Relaxed structures: Hf6N2O

Hydrostatic pressure was applied to Hf6N2O. The atoms and the lattice relaxed at each pressure.

Hf6N2O (P-31m), relaxed in AM05 (VASP):
{"group": "P-31m", "cell": {"a": 5.515, "c": 5.073}, "sites": [["Hf", "6k", 0, 0.336, 0.254], ["N", "2d", "1/3", "2/3", 0.5], ["O", "1a", 0, 0, 0]]}

Hf6N2O (P-31m), relaxed in r2SCAN+rVV10 (our DFT code):
{"group": "P-31m", "cell": {"a": 5.558, "c": 5.095}, "sites": [["Hf", "6k", 0, 0.3361, 0.2531], ["N", "2d", "1/3", "2/3", 0.5], ["O", "1a", 0, 0, 0]]}

Hf6N2O (P-31m), relaxed in TM (VASP):
{"group": "P-31m", "cell": {"a": 5.545, "c": 5.096}, "sites": [["Hf", "6k", 0, 0.3363, 0.2534], ["N", "2d", "1/3", "2/3", 0.5], ["O", "1a", 0, 0, 0]]}

Hf6N2O (P-31m), relaxed in HISS (our DFT code):
{"group": "P-31m", "cell": {"a": 5.578, "c": 5.099}, "sites": [["Hf", "6k", 0, 0.3365, 0.2543], ["N", "2d", "1/3", "2/3", 0.5], ["O", "1a", 0, 0, 0]]}

Hf6N2O (P-31m), at 2.5 GPa, relaxed in r2SCAN (our DFT code):
{"group": "P-31m", "cell": {"a": 5.551, "c": 5.089}, "sites": [["Hf", "6k", 0, 0.3361, 0.253], ["N", "2d", "1/3", "2/3", 0.5], ["O", "1a", 0, 0, 0]]}

Hf6N2O (P-31m), at 2.5 GPa, relaxed in PBEsol (our DFT code):
{"group": "P-31m", "cell": {"a": 5.508, "c": 5.064}, "sites": [["Hf", "6k", 0, 0.3361, 0.2531], ["N", "2d", "1/3", "2/3", 0.5], ["O", "1a", 0, 0, 0]]}

Hf6N2O (P-31m), at 2.5 GPa, relaxed in AM05 (VASP):
{"group": "P-31m", "cell": {"a": 5.491, "c": 5.052}, "sites": [["Hf", "6k", 0, 0.3359, 0.2535], ["N", "2d", "1/3", "2/3", 0.5], ["O", "1a", 0, 0, 0]]}

Hf6N2O (P-31m), at 2.5 GPa, relaxed in r2SCAN+rVV10 (our DFT code):
{"group": "P-31m", "cell": {"a": 5.535, "c": 5.075}, "sites": [["Hf", "6k", 0, 0.336, 0.2527], ["N", "2d", "1/3", "2/3", 0.5], ["O", "1a", 0, 0, 0]]}

Hf6N2O (P-31m), at 2.5 GPa, relaxed in TM (VASP):
{"group": "P-31m", "cell": {"a": 5.522, "c": 5.075}, "sites": [["Hf", "6k", 0, 0.3362, 0.253], ["N", "2d", "1/3", "2/3", 0.5], ["O", "1a", 0, 0, 0]]}

Hf6N2O (P-31m), at 2.5 GPa, relaxed in HISS (our DFT code):
{"group": "P-31m", "cell": {"a": 5.555, "c": 5.079}, "sites": [["Hf", "6k", 0, 0.3364, 0.2537], ["N", "2d", "1/3", "2/3", 0.5], ["O", "1a", 0, 0, 0]]}

Hf6N2O (P-31m), at 2.5 GPa, relaxed in HSE06 (our DFT code):
{"group": "P-31m", "cell": {"a": 5.56, "c": 5.092}, "sites": [["Hf", "6k", 0, 0.3364, 0.2538], ["N", "2d", "1/3", "2/3", 0.5], ["O", "1a", 0, 0, 0]]}

Hf6N2O (P-31m), at 5 GPa, relaxed in r2SCAN (our DFT code):
{"group": "P-31m", "cell": {"a": 5.528, "c": 5.068}, "sites": [["Hf", "6k", 0, 0.336, 0.2526], ["N", "2d", "1/3", "2/3", 0.5], ["O", "1a", 0, 0, 0]]}

Hf6N2O (P-31m), at 5 GPa, relaxed in PBEsol (our DFT code):
{"group": "P-31m", "cell": {"a": 5.486, "c": 5.043}, "sites": [["Hf", "6k", 0, 0.336, 0.2527], ["N", "2d", "1/3", "2/3", 0.5], ["O", "1a", 0, 0, 0]]}

Hf6N2O (P-31m), at 5 GPa, relaxed in AM05 (VASP):
{"group": "P-31m", "cell": {"a": 5.469, "c": 5.032}, "sites": [["Hf", "6k", 0, 0.3358, 0.2531], ["N", "2d", "1/3", "2/3", 0.5], ["O", "1a", 0, 0, 0]]}

Hf6N2O (P-31m), at 5 GPa, relaxed in r2SCAN+rVV10 (our DFT code):
{"group": "P-31m", "cell": {"a": 5.512, "c": 5.055}, "sites": [["Hf", "6k", 0, 0.3359, 0.2523], ["N", "2d", "1/3", "2/3", 0.5], ["O", "1a", 0, 0, 0]]}

Hf6N2O (P-31m), at 5 GPa, relaxed in TM (VASP):
{"group": "P-31m", "cell": {"a": 5.5, "c": 5.055}, "sites": [["Hf", "6k", 0, 0.3361, 0.2526], ["N", "2d", "1/3", "2/3", 0.5], ["O", "1a", 0, 0, 0]]}

Hf6N2O (P-31m), at 5 GPa, relaxed in HISS (our DFT code):
{"group": "P-31m", "cell": {"a": 5.533, "c": 5.06}, "sites": [["Hf", "6k", 0, 0.3363, 0.2532], ["N", "2d", "1/3", "2/3", 0.5], ["O", "1a", 0, 0, 0]]}

Hf6N2O (P-31m), at 5 GPa, relaxed in HSE06 (our DFT code):
{"group": "P-31m", "cell": {"a": 5.537, "c": 5.072}, "sites": [["Hf", "6k", 0, 0.3363, 0.2533], ["N", "2d", "1/3", "2/3", 0.5], ["O", "1a", 0, 0, 0]]}

Hf6N2O (P-31m), at 7.5 GPa, relaxed in r2SCAN (our DFT code):
{"group": "P-31m", "cell": {"a": 5.506, "c": 5.049}, "sites": [["Hf", "6k", 0, 0.336, 0.2522], ["N", "2d", "1/3", "2/3", 0.5], ["O", "1a", 0, 0, 0]]}

Hf6N2O (P-31m), at 7.5 GPa, relaxed in PBEsol (our DFT code):
{"group": "P-31m", "cell": {"a": 5.464, "c": 5.024}, "sites": [["Hf", "6k", 0, 0.3359, 0.2523], ["N", "2d", "1/3", "2/3", 0.5], ["O", "1a", 0, 0, 0]]}

Hf6N2O (P-31m), at 7.5 GPa, relaxed in AM05 (VASP):
{"group": "P-31m", "cell": {"a": 5.449, "c": 5.013}, "sites": [["Hf", "6k", 0, 0.3357, 0.2527], ["N", "2d", "1/3", "2/3", 0.5], ["O", "1a", 0, 0, 0]]}

Hf6N2O (P-31m), at 7.5 GPa, relaxed in r2SCAN+rVV10 (our DFT code):
{"group": "P-31m", "cell": {"a": 5.491, "c": 5.036}, "sites": [["Hf", "6k", 0, 0.3359, 0.2519], ["N", "2d", "1/3", "2/3", 0.5], ["O", "1a", 0, 0, 0]]}

Hf6N2O (P-31m), at 7.5 GPa, relaxed in TM (VASP):
{"group": "P-31m", "cell": {"a": 5.478, "c": 5.036}, "sites": [["Hf", "6k", 0, 0.3361, 0.2522], ["N", "2d", "1/3", "2/3", 0.5], ["O", "1a", 0, 0, 0]]}

Hf6N2O (P-31m), at 7.5 GPa, relaxed in HISS (our DFT code):
{"group": "P-31m", "cell": {"a": 5.511, "c": 5.041}, "sites": [["Hf", "6k", 0, 0.3362, 0.2528], ["N", "2d", "1/3", "2/3", 0.5], ["O", "1a", 0, 0, 0]]}

Hf6N2O (P-31m), at 7.5 GPa, relaxed in HSE06 (our DFT code):
{"group": "P-31m", "cell": {"a": 5.514, "c": 5.053}, "sites": [["Hf", "6k", 0, 0.3362, 0.2529], ["N", "2d", "1/3", "2/3", 0.5], ["O", "1a", 0, 0, 0]]}
